Relaxed structures: Ge4SSe3

Superlattices of Ge4SSe3 and Sn4SSe3 were built with (001) interfaces. Each has n planes of Ge and then n of Sn, and n was varied. Indices refer to the conventional cell of the ordered crystal (Pm). Each stands free: its atoms and lattice relaxed, so the two kinds of layer share one in-plane lattice. The two pure crystals are given unstrained, in the same structure.

Sn2Ge2SSe3 (Pm), 4 + 4 superlattice, relaxed in rev-vdW-DF2 (VASP):
{"group": "Pm", "cell": {"a": 4.415, "b": 3.997, "c": 22.575, "beta": 90.17}, "sites": [["Ge", "1a", 0.6399, 0, 0.3031], ["Ge", "1a", 0.8805, 0, 0.066], ["Ge", "1b", 0.1062, 0.5, 0.9401], ["Ge", "1b", 0.3847, 0.5, 0.1882], ["S", "1b", 0.0224, 0.5, 0.8332], ["S", "1b", 0.9896, 0.5, 0.3153], ["Se", "1a", 0.4969, 0, 0.936], ["Se", "1a", 0.5188, 0, 0.4163], ["Se", "1a", 0.9728, 0, 0.6798], ["Se", "1a", 0.9995, 0, 0.1782], ["Se", "1b", 0.4696, 0.5, 0.5711], ["Se", "1b", 0.4948, 0.5, 0.0762], ["Sn", "1a", 0.6229, 0, 0.8162], ["Sn", "1a", 0.9071, 0, 0.5563], ["Sn", "1b", 0.0842, 0.5, 0.4302], ["Sn", "1b", 0.4099, 0.5, 0.6938]]}
